Relaxed structures from a DFT study of F on C's site in C (Fd-3m)

They can include metastable forms and reference structures, such as a clean host or a free molecule. Learned potentials proposed many of the starting structures, and made any amorphous part.

A periodic cell (C127F, net moment 1 μB), relaxed in HSE06:
128
Lattice="7.1195 -7.1195 0 7.1195 0 7.1195 0 -7.1195 7.1195" pbc="T T T"
C 4.878 -3.988 1.326
C 3.136 -2.244 1.337
C 6.506 -5.618 1.476
C 1.46 -0.569 1.456
C 5.77 -6.661 2.229
C 4 -4.894 2.222
C 2.23 -3.125 2.227
C 7.584 -8.49 2.259
C 6.682 -7.561 3.111
C 4.881 -5.79 3.126
C 8.451 -5.794 3.112
C 3.118 -4.009 3.113
C 6.679 -3.991 3.125
C 1.341 -2.245 3.132
C 4.901 -2.225 3.113
C 3.136 -0.45 3.132
C 7.565 -10.233 4.001
C 5.784 -8.453 4
C 9.348 -8.46 4.013
C 4.003 -6.673 4
C 7.564 -6.677 4.004
C 2.225 -4.894 3.997
C 5.783 -4.895 4.005
C 4.007 -3.117 4.004
C 6.675 -9.343 4.891
C 4.895 -7.562 4.891
C 8.456 -7.565 4.895
C 3.131 -5.788 4.877
C 6.676 -5.784 4.893
C 10.233 -5.784 4.89
C 1.331 -3.988 4.874
C 4.899 -4.007 4.894
C 8.454 -4.005 4.891
C 3.117 -2.226 4.896
C 6.678 -2.237 4.878
C 4.878 -0.438 4.875
C 7.566 -11.997 5.765
C 5.782 -10.233 5.781
C 9.344 -10.23 5.781
C 4.001 -8.452 5.782
C 7.563 -8.454 5.782
C 11.12 -8.454 5.781
C 2.233 -6.66 5.768
C 5.785 -6.675 5.781
C 9.343 -6.674 5.783
C 4.009 -4.894 5.781
C 7.563 -4.895 5.782
C 5.783 -3.118 5.782
C 1.483 -5.618 6.502
C 6.512 -0.584 6.507
C 6.675 -11.122 6.672
C 4.894 -9.342 6.671
C 8.455 -9.342 6.671
C 3.115 -7.56 6.679
C 6.676 -7.564 6.671
C 10.234 -7.564 6.671
C 4.898 -5.785 6.671
C 8.455 -5.784 6.671
C 12.011 -5.785 6.671
C 3.13 -3.991 6.674
C 6.675 -4.006 6.671
C 10.232 -4.003 6.671
C 4.882 -2.238 6.676
C 8.451 -2.224 6.681
C 9.35 -12.002 7.548
C 12.892 -8.459 7.55
C 5.766 -11.998 7.563
C 4.002 -10.233 7.562
C 7.561 -10.233 7.559
C 11.122 -10.233 7.561
C 2.26 -8.489 7.581
C 5.785 -8.454 7.56
C 9.343 -8.453 7.561
C 4.007 -6.675 7.562
C 7.564 -6.674 7.561
C 11.122 -6.672 7.56
C 5.784 -4.894 7.562
C 9.343 -4.895 7.561
C 7.564 -3.118 7.563
F 7.803 -14.053 7.812
C 8.448 -11.125 8.444
C 12.016 -7.558 8.445
C 3.114 -5.793 8.446
C 4.895 -4.004 8.45
C 6.684 -2.224 8.448
C 6.676 -9.343 8.451
C 10.234 -9.343 8.451
C 4.899 -7.565 8.451
C 8.455 -7.564 8.451
C 6.675 -5.785 8.45
C 10.233 -5.784 8.451
C 8.457 -4.008 8.453
C 7.552 -12.004 9.346
C 11.12 -12.015 9.338
C 5.783 -10.23 9.342
C 9.341 -10.236 9.338
C 12.904 -10.232 9.339
C 4.015 -8.459 9.347
C 7.563 -8.453 9.34
C 11.123 -8.452 9.338
C 5.783 -6.674 9.341
C 9.342 -6.674 9.341
C 7.562 -4.895 9.34
C 9.378 -13.813 9.376
C 10.233 -11.124 10.229
C 8.455 -9.343 10.229
C 12.015 -9.341 10.228
C 6.675 -7.563 10.229
C 10.234 -7.563 10.23
C 4.894 -5.783 10.229
C 8.454 -5.784 10.229
C 6.676 -4.003 10.23
C 11.122 -13.794 11.12
C 9.341 -12.015 11.118
C 12.902 -12.013 11.119
C 7.563 -10.233 11.121
C 11.122 -10.232 11.12
C 5.783 -8.453 11.118
C 9.34 -8.452 11.121
C 7.561 -6.673 11.119
C 12.013 -11.123 12.01
C 10.232 -9.341 12.011
C 8.45 -7.557 12.011
C 6.676 -5.783 12.007
C 12.888 -13.794 12.884
C 11.121 -12.013 12.9
C 9.34 -10.231 12.901
C 7.553 -8.457 12.89

A periodic cell (C127F, charge -1, net moment 2 μB), relaxed in HSE06:
128
Lattice="7.1195 -7.1195 0 7.1195 0 7.1195 0 -7.1195 7.1195" pbc="T T T"
C 4.871 -3.979 1.337
C 3.13 -2.241 1.321
C 1.495 -0.602 1.448
C 6.533 -5.638 1.481
C 7.585 -8.462 2.219
C 3.991 -4.887 2.23
C 2.224 -3.117 2.222
C 5.741 -6.644 2.268
C 6.681 -7.554 3.106
C 4.868 -5.781 3.14
C 8.445 -5.79 3.106
C 3.109 -4.003 3.115
C 6.67 -3.979 3.139
C 1.327 -2.236 3.122
C 4.894 -2.218 3.115
C 3.127 -0.438 3.122
C 7.57 -10.237 4.001
C 5.791 -8.454 3.997
C 9.345 -8.456 4.003
C 4.002 -6.674 4.003
C 7.563 -6.674 4.003
C 2.224 -4.896 4
C 5.776 -4.888 4.016
C 4.002 -3.113 4.006
C 6.68 -9.348 4.89
C 4.899 -7.567 4.888
C 8.457 -7.566 4.892
C 3.13 -5.798 4.877
C 6.675 -5.784 4.895
C 10.238 -5.789 4.889
C 1.327 -3.997 4.883
C 4.894 -4.003 4.901
C 8.457 -4.01 4.888
C 3.114 -2.222 4.896
C 6.688 -2.242 4.876
C 4.888 -0.437 4.882
C 7.586 -12.02 5.776
C 5.791 -10.24 5.783
C 9.344 -10.234 5.782
C 4.009 -8.458 5.779
C 7.566 -8.456 5.782
C 11.124 -8.454 5.783
C 2.241 -6.673 5.767
C 5.785 -6.678 5.781
C 9.345 -6.676 5.782
C 4.006 -4.898 5.781
C 7.566 -4.896 5.782
C 5.786 -3.118 5.782
C 1.496 -5.67 6.517
C 6.565 -0.606 6.513
C 6.681 -11.131 6.683
C 4.899 -9.349 6.671
C 8.457 -9.345 6.672
C 3.121 -7.57 6.668
C 6.677 -7.567 6.671
C 10.236 -7.565 6.672
C 4.898 -5.788 6.671
C 8.457 -5.786 6.672
C 12.025 -5.79 6.683
C 3.128 -3.996 6.679
C 6.678 -4.007 6.671
C 10.24 -4.009 6.67
C 4.887 -2.237 6.681
C 8.46 -2.23 6.667
C 9.352 -12.02 7.542
C 12.911 -8.462 7.54
C 5.743 -11.972 7.592
C 4.003 -10.234 7.565
C 7.564 -10.235 7.563
C 11.125 -10.236 7.558
C 2.24 -8.471 7.564
C 5.785 -8.456 7.561
C 9.345 -8.456 7.562
C 4.005 -6.678 7.558
C 7.566 -6.677 7.561
C 11.126 -6.674 7.562
C 5.786 -4.897 7.561
C 9.345 -4.896 7.561
C 7.568 -3.115 7.558
F 7.279 -13.516 7.847
C 8.446 -11.133 8.448
C 10.238 -9.347 8.449
C 12.025 -7.553 8.447
C 3.113 -5.793 8.445
C 4.898 -4.006 8.45
C 8.456 -4.006 8.45
C 6.684 -2.222 8.444
C 6.675 -9.344 8.453
C 4.897 -7.566 8.45
C 8.457 -7.567 8.452
C 6.677 -5.786 8.451
C 10.235 -5.785 8.452
C 9.351 -13.815 9.337
C 11.123 -12.019 9.336
C 5.776 -10.222 9.35
C 9.344 -10.241 9.336
C 12.909 -10.234 9.337
C 4.006 -8.456 9.34
C 7.564 -8.456 9.341
C 11.131 -8.454 9.336
C 5.786 -6.677 9.34
C 9.345 -6.676 9.341
C 7.567 -4.897 9.341
C 7.535 -11.971 9.386
C 10.237 -11.129 10.228
C 8.458 -9.349 10.228
C 12.02 -9.345 10.228
C 6.678 -7.566 10.231
C 10.239 -7.568 10.228
C 4.897 -5.788 10.229
C 8.456 -5.788 10.232
C 6.679 -4.006 10.23
C 11.126 -13.8 11.12
C 9.344 -12.021 11.116
C 12.909 -12.021 11.121
C 7.562 -10.234 11.122
C 11.129 -10.24 11.119
C 5.786 -8.456 11.12
C 9.347 -8.459 11.118
C 7.567 -6.679 11.123
C 12.022 -11.131 12.012
C 10.241 -9.35 12.008
C 8.46 -7.571 12.007
C 6.683 -5.793 12.016
C 12.912 -13.818 12.896
C 11.13 -12.021 12.902
C 9.348 -10.24 12.898
C 7.561 -8.472 12.885

A periodic cell (C127F, charge -2, net moment 1 μB), relaxed in HSE06:
128
Lattice="7.1195 -7.1195 0 7.1195 0 7.1195 0 -7.1195 7.1195" pbc="T T T"
C 4.868 -3.976 1.339
C 3.133 -2.242 1.319
C 6.521 -5.643 1.475
C 1.497 -0.606 1.458
C 7.6 -8.454 2.216
C 3.989 -4.885 2.234
C 2.223 -3.112 2.223
C 5.736 -6.643 2.275
C 6.681 -7.552 3.108
C 4.868 -5.779 3.142
C 8.447 -5.79 3.105
C 3.105 -4.001 3.117
C 6.671 -3.986 3.132
C 1.322 -2.232 3.125
C 4.892 -2.216 3.116
C 3.126 -0.431 3.127
C 7.571 -10.235 4.003
C 5.79 -8.452 4
C 9.343 -8.451 4.004
C 4.005 -6.671 4.002
C 7.563 -6.671 4.002
C 2.224 -4.895 4.005
C 5.776 -4.887 4.018
C 3.999 -3.11 4.008
C 6.681 -9.346 4.892
C 4.898 -7.564 4.892
C 8.456 -7.563 4.894
C 3.133 -5.8 4.876
C 6.675 -5.784 4.896
C 10.239 -5.788 4.892
C 1.323 -3.994 4.886
C 4.892 -4.002 4.902
C 8.457 -4.008 4.891
C 3.11 -2.22 4.897
C 6.687 -2.243 4.874
C 4.887 -0.434 4.886
C 7.598 -12.021 5.782
C 5.79 -10.238 5.786
C 9.343 -10.234 5.786
C 4.005 -8.454 5.784
C 7.566 -8.454 5.784
C 11.122 -8.453 5.784
C 2.237 -6.658 5.771
C 5.784 -6.673 5.785
C 9.344 -6.674 5.784
C 4.004 -4.895 5.784
C 7.564 -4.894 5.784
C 5.784 -3.116 5.783
C 1.496 -5.661 6.512
C 6.549 -0.617 6.5
C 6.681 -11.13 6.685
C 4.898 -9.346 6.673
C 8.456 -9.344 6.674
C 3.114 -7.565 6.673
C 6.676 -7.564 6.673
C 10.236 -7.563 6.674
C 4.894 -5.785 6.674
C 8.456 -5.784 6.673
C 12.022 -5.786 6.687
C 3.126 -3.992 6.686
C 6.677 -4.003 6.673
C 10.239 -4.007 6.673
C 4.887 -2.232 6.683
C 8.461 -2.224 6.673
C 9.344 -12.026 7.532
C 12.91 -8.46 7.545
C 5.736 -11.963 7.595
C 4.005 -10.236 7.568
C 7.563 -10.235 7.566
C 11.128 -10.232 7.559
C 2.237 -8.465 7.582
C 5.784 -8.453 7.564
C 9.344 -8.454 7.564
C 3.998 -6.677 7.561
C 7.563 -6.673 7.564
C 11.123 -6.671 7.567
C 5.785 -4.896 7.561
C 9.343 -4.894 7.563
C 7.568 -3.111 7.56
F 7.188 -13.541 7.81
C 8.447 -11.133 8.448
C 10.239 -9.346 8.45
C 3.107 -5.793 8.444
C 6.688 -2.216 8.447
C 6.674 -9.341 8.454
C 4.894 -7.564 8.452
C 8.456 -7.564 8.453
C 12.022 -7.551 8.451
C 6.675 -5.783 8.455
C 10.232 -5.782 8.456
C 4.898 -4.005 8.451
C 8.457 -4.003 8.453
C 9.345 -13.826 9.332
C 11.122 -12.02 9.337
C 9.343 -10.239 9.338
C 12.911 -10.232 9.338
C 4.003 -8.453 9.343
C 7.564 -8.453 9.343
C 11.129 -8.453 9.339
C 5.785 -6.677 9.342
C 9.343 -6.674 9.344
C 7.567 -4.895 9.342
C 7.54 -11.981 9.376
C 5.775 -10.22 9.351
C 10.236 -11.129 10.228
C 8.457 -9.347 10.229
C 12.022 -9.344 10.229
C 6.677 -7.564 10.234
C 10.239 -7.565 10.23
C 4.898 -5.786 10.233
C 8.457 -5.785 10.234
C 6.68 -4.004 10.233
C 11.129 -13.798 11.126
C 9.343 -12.02 11.117
C 12.911 -12.019 11.125
C 7.561 -10.238 11.119
C 11.127 -10.237 11.12
C 5.784 -8.455 11.121
C 9.346 -8.456 11.12
C 7.568 -6.678 11.126
C 12.021 -11.127 12.013
C 10.239 -9.347 12.011
C 8.462 -7.566 12.012
C 6.687 -5.79 12.021
C 12.909 -13.812 12.896
C 11.129 -12.018 12.904
C 9.345 -10.236 12.902
C 7.565 -8.472 12.885

A periodic cell (C127F, charge +3), relaxed in HSE06:
128
Lattice="7.1195 -7.1195 0 7.1195 0 7.1195 0 -7.1195 7.1195" pbc="T T T"
C 3.131 -2.24 1.347
C 4.878 -3.988 1.354
C 6.507 -5.619 1.504
C 1.473 -0.581 1.476
C 7.559 -8.461 2.232
C 5.777 -6.678 2.23
C 3.994 -4.891 2.227
C 2.226 -3.121 2.225
C 6.681 -7.558 3.122
C 4.877 -5.765 3.131
C 8.448 -5.792 3.123
C 3.114 -4.002 3.112
C 6.657 -3.985 3.133
C 1.351 -2.239 3.128
C 4.892 -2.225 3.111
C 3.132 -0.458 3.131
C 7.557 -10.234 4.004
C 5.782 -8.456 4.005
C 9.346 -8.455 4.011
C 4.004 -6.681 4.004
C 7.562 -6.674 4.012
C 2.228 -4.891 3.994
C 5.781 -4.891 4.012
C 4.003 -3.114 4.002
C 6.676 -9.344 4.896
C 4.897 -7.562 4.895
C 8.455 -7.565 4.898
C 3.134 -5.765 4.875
C 6.674 -5.784 4.899
C 10.234 -5.786 4.896
C 1.356 -3.987 4.876
C 4.894 -4.005 4.891
C 8.453 -4.006 4.895
C 3.113 -2.225 4.89
C 6.652 -2.245 4.873
C 4.876 -0.469 4.874
C 7.558 -12.011 5.781
C 5.782 -10.235 5.784
C 9.347 -10.225 5.781
C 4.003 -8.454 5.782
C 7.562 -8.453 5.785
C 11.112 -8.458 5.779
C 2.231 -6.675 5.775
C 5.784 -6.675 5.785
C 9.342 -6.674 5.785
C 4.013 -4.889 5.779
C 7.564 -4.896 5.785
C 5.779 -3.125 5.779
C 1.498 -5.621 6.513
C 6.489 -0.627 6.491
C 4.875 -2.244 6.65
C 6.682 -11.117 6.682
C 4.896 -9.343 6.675
C 8.456 -9.339 6.672
C 3.122 -7.556 6.681
C 6.676 -7.563 6.675
C 10.229 -7.565 6.673
C 4.899 -5.784 6.672
C 8.454 -5.786 6.675
C 12.006 -5.793 6.682
C 3.136 -3.984 6.656
C 6.674 -4.01 6.673
C 10.233 -4.006 6.675
C 8.446 -2.231 6.683
F 7.649 -13.8 7.619
C 5.779 -12.011 7.56
C 9.355 -12.001 7.563
C 4.005 -10.235 7.557
C 7.563 -10.226 7.563
C 11.125 -10.233 7.569
C 2.233 -8.463 7.563
C 5.784 -8.453 7.563
C 9.341 -8.452 7.564
C 12.896 -8.459 7.565
C 4.011 -6.674 7.563
C 7.563 -6.674 7.564
C 11.114 -6.674 7.564
C 5.784 -4.896 7.564
C 9.341 -4.895 7.563
C 7.562 -3.122 7.563
C 8.446 -11.116 8.445
C 12.005 -7.557 8.445
C 3.123 -5.791 8.446
C 6.683 -2.231 8.445
C 6.674 -9.339 8.453
C 10.233 -9.342 8.451
C 4.899 -7.565 8.454
C 8.454 -7.563 8.453
C 6.676 -5.785 8.452
C 10.229 -5.783 8.454
C 4.897 -4.006 8.452
C 8.455 -4.008 8.454
C 11.123 -12.013 9.344
C 5.781 -10.225 9.347
C 9.343 -10.233 9.344
C 12.902 -10.233 9.343
C 4.01 -8.456 9.345
C 7.563 -8.453 9.342
C 11.122 -8.455 9.344
C 5.784 -6.673 9.341
C 9.342 -6.674 9.342
C 7.562 -4.895 9.342
C 9.356 -13.793 9.357
C 7.563 -12.003 9.356
C 10.233 -11.125 10.232
C 8.453 -9.341 10.232
C 12.015 -9.343 10.232
C 6.674 -7.564 10.227
C 10.233 -7.562 10.231
C 4.897 -5.785 10.233
C 8.456 -5.783 10.228
C 6.676 -4.006 10.232
C 11.125 -13.788 11.125
C 9.343 -12.013 11.124
C 12.902 -12.014 11.124
C 7.569 -10.233 11.124
C 11.122 -10.233 11.123
C 5.78 -8.459 11.112
C 9.343 -8.454 11.124
C 7.563 -6.674 11.114
C 12.015 -11.125 12.014
C 10.232 -9.343 12.015
C 8.445 -7.555 12.006
C 6.683 -5.793 12.006
C 12.9 -13.79 12.902
C 11.123 -12.013 12.903
C 9.341 -10.234 12.903
C 7.562 -8.46 12.896

A periodic cell (C127F, charge -3), relaxed in HSE06:
128
Lattice="7.1195 -7.1195 0 7.1195 0 7.1195 0 -7.1195 7.1195" pbc="T T T"
C 4.873 -3.973 1.342
C 3.137 -2.237 1.319
C 6.532 -5.641 1.479
C 1.507 -0.595 1.461
C 7.608 -8.445 2.212
C 3.992 -4.881 2.238
C 2.228 -3.108 2.225
C 5.739 -6.634 2.283
C 6.686 -7.546 3.109
C 4.871 -5.777 3.147
C 8.454 -5.789 3.106
C 3.108 -3.998 3.121
C 6.679 -3.989 3.13
C 1.326 -2.226 3.126
C 4.899 -2.212 3.12
C 3.132 -0.426 3.127
C 7.579 -10.232 4.007
C 5.797 -8.448 4.002
C 9.349 -8.449 4.006
C 4.009 -6.667 4.007
C 7.568 -6.669 4.005
C 2.228 -4.894 4.011
C 5.78 -4.885 4.02
C 4.005 -3.108 4.011
C 6.687 -9.344 4.894
C 4.903 -7.563 4.895
C 8.462 -7.561 4.896
C 3.136 -5.8 4.884
C 6.681 -5.779 4.898
C 10.246 -5.786 4.894
C 1.326 -3.993 4.892
C 4.899 -3.999 4.907
C 8.463 -4.007 4.891
C 6.701 -2.25 4.869
C 3.116 -2.217 4.902
C 4.891 -0.426 4.89
C 7.608 -12.027 5.794
C 5.798 -10.236 5.79
C 9.349 -10.232 5.79
C 4.01 -8.451 5.787
C 7.571 -8.451 5.787
C 11.128 -8.45 5.788
C 2.237 -6.655 5.783
C 5.79 -6.67 5.787
C 9.351 -6.673 5.787
C 4.009 -4.893 5.788
C 7.571 -4.892 5.787
C 5.791 -3.114 5.784
C 1.504 -5.658 6.526
C 6.537 -0.647 6.472
C 6.686 -11.129 6.691
C 4.903 -9.344 6.676
C 8.462 -9.342 6.677
C 3.119 -7.563 6.676
C 6.681 -7.563 6.676
C 10.244 -7.56 6.678
C 4.901 -5.783 6.678
C 8.464 -5.782 6.676
C 12.033 -5.784 6.692
C 3.132 -3.991 6.693
C 6.684 -4.001 6.674
C 10.246 -4.005 6.675
C 4.89 -2.229 6.693
C 8.464 -2.219 6.673
C 9.353 -12.022 7.532
C 12.919 -8.46 7.527
C 5.741 -11.958 7.603
C 4.01 -10.233 7.572
C 7.568 -10.234 7.57
C 11.131 -10.232 7.56
C 2.238 -8.457 7.584
C 5.79 -8.452 7.568
C 9.351 -8.452 7.566
C 4.004 -6.675 7.564
C 7.57 -6.672 7.566
C 11.134 -6.667 7.572
C 5.792 -4.892 7.564
C 9.349 -4.889 7.567
C 7.574 -3.106 7.561
F 7.153 -13.553 7.818
C 3.114 -5.789 8.449
C 6.695 -2.208 8.443
C 8.456 -11.131 8.45
C 6.681 -9.34 8.459
C 10.246 -9.344 8.452
C 4.901 -7.561 8.456
C 8.464 -7.562 8.456
C 12.032 -7.547 8.455
C 6.681 -5.782 8.457
C 10.237 -5.78 8.459
C 4.904 -4.001 8.454
C 8.461 -4 8.456
C 9.353 -13.826 9.335
C 11.13 -12.019 9.34
C 9.35 -10.236 9.34
C 12.92 -10.228 9.337
C 4.009 -8.451 9.345
C 7.571 -8.451 9.347
C 11.138 -8.45 9.34
C 5.792 -6.675 9.347
C 9.349 -6.672 9.349
C 7.571 -4.892 9.347
C 7.55 -11.982 9.375
C 5.78 -10.219 9.354
C 10.244 -11.126 10.232
C 8.463 -9.348 10.232
C 12.031 -9.342 10.231
C 6.684 -7.565 10.238
C 10.245 -7.564 10.234
C 4.904 -5.784 10.238
C 8.461 -5.782 10.239
C 6.685 -4 10.238
C 11.131 -13.798 11.126
C 9.349 -12.019 11.12
C 12.921 -12.02 11.131
C 7.564 -10.246 11.113
C 11.135 -10.234 11.124
C 5.791 -8.454 11.125
C 9.349 -8.452 11.124
C 7.575 -6.678 11.133
C 12.03 -11.127 12.016
C 10.243 -9.345 12.014
C 8.464 -7.566 12.02
C 6.695 -5.795 12.03
C 12.92 -13.831 12.899
C 11.139 -12.018 12.908
C 9.349 -10.234 12.906
C 7.557 -8.472 12.887

A periodic cell (C127F, charge +2, net moment 1 μB), relaxed in DD-RSH-CAM:
128
Lattice="7.1195 -7.1195 0 7.1195 0 7.1195 0 -7.1195 7.1195" pbc="T T T"
C 4.873 -3.985 1.344
C 3.129 -2.238 1.34
C 1.446 -0.542 1.431
C 6.494 -5.604 1.51
C 7.567 -8.465 2.235
C 5.772 -6.669 2.231
C 3.993 -4.891 2.225
C 2.224 -3.12 2.225
C 6.682 -7.556 3.116
C 4.873 -5.773 3.132
C 8.45 -5.791 3.116
C 3.113 -4.002 3.112
C 6.66 -3.984 3.132
C 1.341 -2.234 3.123
C 4.893 -2.222 3.112
C 3.129 -0.45 3.127
C 7.556 -10.232 4.002
C 5.782 -8.453 4.001
C 9.343 -8.455 4.009
C 4.002 -6.68 4.003
C 7.563 -6.673 4.008
C 2.225 -4.891 3.995
C 5.779 -4.891 4.011
C 4.002 -3.113 4.002
C 6.674 -9.343 4.896
C 4.896 -7.563 4.895
C 8.454 -7.564 4.896
C 3.135 -5.77 4.872
C 6.674 -5.784 4.896
C 10.232 -5.784 4.895
C 1.35 -3.986 4.875
C 4.894 -4.003 4.892
C 8.453 -4.005 4.895
C 3.113 -2.223 4.892
C 6.66 -2.242 4.874
C 4.873 -0.454 4.874
C 7.557 -12.016 5.786
C 5.781 -10.236 5.784
C 9.345 -10.225 5.78
C 4.002 -8.454 5.783
C 7.561 -8.452 5.784
C 11.112 -8.455 5.78
C 2.234 -6.671 5.773
C 5.784 -6.674 5.784
C 9.34 -6.672 5.784
C 4.011 -4.89 5.78
C 7.562 -4.895 5.784
C 5.779 -3.122 5.781
C 1.511 -5.612 6.502
C 6.494 -0.62 6.494
C 6.68 -11.12 6.684
C 4.896 -9.343 6.675
C 8.453 -9.34 6.673
C 3.121 -7.558 6.682
C 6.675 -7.563 6.674
C 10.228 -7.563 6.673
C 4.899 -5.783 6.673
C 8.453 -5.784 6.674
C 12.009 -5.791 6.68
C 3.135 -3.982 6.659
C 6.674 -4.007 6.673
C 10.232 -4.005 6.674
C 4.874 -2.242 6.662
C 8.449 -2.226 6.68
C 5.773 -12.007 7.566
C 9.353 -12.003 7.561
C 4 -10.233 7.56
C 7.562 -10.229 7.564
C 11.121 -10.233 7.57
C 2.246 -8.475 7.572
C 5.783 -8.452 7.563
C 9.34 -8.452 7.564
C 12.891 -8.461 7.558
C 4.01 -6.673 7.563
C 7.561 -6.673 7.562
C 11.116 -6.673 7.563
C 5.784 -4.894 7.563
C 9.34 -4.894 7.562
C 7.563 -3.118 7.563
F 7.793 -13.938 7.709
C 8.446 -11.12 8.446
C 12.008 -7.556 8.445
C 3.121 -5.792 8.449
C 6.681 -2.226 8.446
C 6.674 -9.339 8.453
C 10.231 -9.342 8.452
C 4.898 -7.564 8.454
C 8.452 -7.562 8.451
C 6.675 -5.784 8.452
C 10.228 -5.783 8.453
C 4.897 -4.005 8.453
C 8.454 -4.006 8.453
C 11.122 -12.012 9.343
C 5.778 -10.225 9.344
C 9.341 -10.234 9.343
C 12.901 -10.231 9.343
C 4.009 -8.456 9.345
C 7.562 -8.452 9.342
C 11.122 -8.454 9.343
C 5.783 -6.673 9.342
C 9.34 -6.675 9.342
C 7.561 -4.894 9.342
C 9.366 -13.802 9.365
C 7.558 -12.005 9.35
C 10.232 -11.125 10.232
C 8.452 -9.342 10.231
C 12.014 -9.342 10.232
C 6.673 -7.563 10.228
C 10.231 -7.563 10.231
C 4.896 -5.786 10.233
C 8.453 -5.783 10.229
C 6.675 -4.006 10.232
C 11.119 -13.79 11.122
C 9.341 -12.013 11.122
C 12.901 -12.013 11.125
C 7.566 -10.233 11.123
C 11.12 -10.233 11.122
C 5.779 -8.455 11.114
C 9.341 -8.454 11.124
C 7.562 -6.674 11.118
C 12.014 -11.124 12.013
C 10.233 -9.342 12.014
C 8.446 -7.557 12.01
C 6.679 -5.794 12.009
C 12.893 -13.796 12.896
C 11.122 -12.013 12.903
C 9.341 -10.232 12.902
C 7.558 -8.461 12.894

A periodic cell (C127F, charge +1), relaxed in DD-RSH-CAM:
128
Lattice="7.1195 -7.1195 0 7.1195 0 7.1195 0 -7.1195 7.1195" pbc="T T T"
C 4.875 -3.985 1.335
C 3.134 -2.242 1.337
C 6.51 -5.62 1.474
C 1.461 -0.563 1.451
C 7.577 -8.482 2.25
C 5.777 -6.664 2.223
C 3.997 -4.892 2.224
C 2.226 -3.121 2.227
C 6.684 -7.559 3.113
C 4.877 -5.779 3.127
C 8.452 -5.793 3.113
C 3.113 -4.005 3.112
C 6.665 -3.989 3.125
C 1.337 -2.242 3.131
C 4.894 -2.223 3.113
C 3.133 -0.447 3.132
C 7.558 -10.234 4.004
C 9.346 -8.458 4.01
C 5.781 -8.45 4
C 4.001 -6.676 4.002
C 7.562 -6.672 4.005
C 2.224 -4.891 3.997
C 5.78 -4.892 4.007
C 4.002 -3.114 4.003
C 6.673 -9.34 4.892
C 4.894 -7.561 4.894
C 8.455 -7.563 4.894
C 3.128 -5.778 4.876
C 6.673 -5.782 4.894
C 10.231 -5.784 4.892
C 1.339 -3.987 4.876
C 4.894 -4.003 4.893
C 8.45 -4.002 4.893
C 3.113 -2.223 4.895
C 6.665 -2.235 4.877
C 4.875 -0.446 4.876
C 7.558 -12.007 5.779
C 5.78 -10.232 5.781
C 9.343 -10.228 5.781
C 4.001 -8.452 5.783
C 7.561 -8.45 5.782
C 11.116 -8.455 5.781
C 2.223 -6.665 5.777
C 5.783 -6.671 5.783
C 9.34 -6.672 5.783
C 4.007 -4.892 5.78
C 7.56 -4.892 5.783
C 5.78 -3.117 5.78
C 1.479 -5.619 6.51
C 6.509 -0.583 6.51
C 6.673 -11.117 6.676
C 4.895 -9.341 6.674
C 8.452 -9.34 6.67
C 3.117 -7.56 6.682
C 6.673 -7.562 6.672
C 10.231 -7.562 6.671
C 4.896 -5.782 6.672
C 8.452 -5.782 6.672
C 12.008 -5.784 6.674
C 3.129 -3.988 6.666
C 6.672 -4.003 6.673
C 10.231 -4.003 6.673
C 4.878 -2.238 6.668
C 8.451 -2.223 6.681
C 5.772 -12.004 7.564
C 9.343 -12.007 7.556
C 4.002 -10.234 7.561
C 7.561 -10.231 7.56
C 11.12 -10.232 7.566
C 2.257 -8.486 7.58
C 5.783 -8.45 7.562
C 9.339 -8.451 7.561
C 12.896 -8.452 7.554
C 4.007 -6.673 7.563
C 7.561 -6.672 7.562
C 11.118 -6.672 7.561
C 5.784 -4.894 7.562
C 9.34 -4.894 7.561
C 7.563 -3.115 7.562
F 7.816 -14.011 7.78
C 8.447 -11.123 8.446
C 12.012 -7.556 8.446
C 3.117 -5.792 8.45
C 4.895 -4.003 8.45
C 6.682 -2.224 8.448
C 6.673 -9.342 8.45
C 10.231 -9.34 8.451
C 4.897 -7.564 8.454
C 8.452 -7.562 8.451
C 6.674 -5.783 8.453
C 10.23 -5.782 8.452
C 8.454 -4.006 8.453
C 7.555 -12.012 9.339
C 11.121 -12.011 9.34
C 5.78 -10.227 9.343
C 9.339 -10.233 9.34
C 12.9 -10.23 9.341
C 4.011 -8.457 9.347
C 7.56 -8.452 9.339
C 11.122 -8.45 9.341
C 5.783 -6.673 9.342
C 9.34 -6.673 9.34
C 7.561 -4.894 9.341
C 9.376 -13.811 9.374
C 10.23 -11.124 10.23
C 8.451 -9.341 10.229
C 12.013 -9.34 10.23
C 6.674 -7.562 10.231
C 10.231 -7.561 10.231
C 4.894 -5.783 10.231
C 8.453 -5.783 10.23
C 6.673 -4.003 10.23
C 11.123 -13.792 11.123
C 9.338 -12.012 11.121
C 12.899 -12.011 11.122
C 7.564 -10.231 11.121
C 11.118 -10.231 11.12
C 5.779 -8.453 11.116
C 9.339 -8.452 11.122
C 7.56 -6.67 11.12
C 12.01 -11.122 12.011
C 10.23 -9.34 12.013
C 8.447 -7.556 12.01
C 6.674 -5.785 12.008
C 12.891 -13.793 12.893
C 11.119 -12.012 12.901
C 9.339 -10.231 12.902
C 7.554 -8.448 12.9
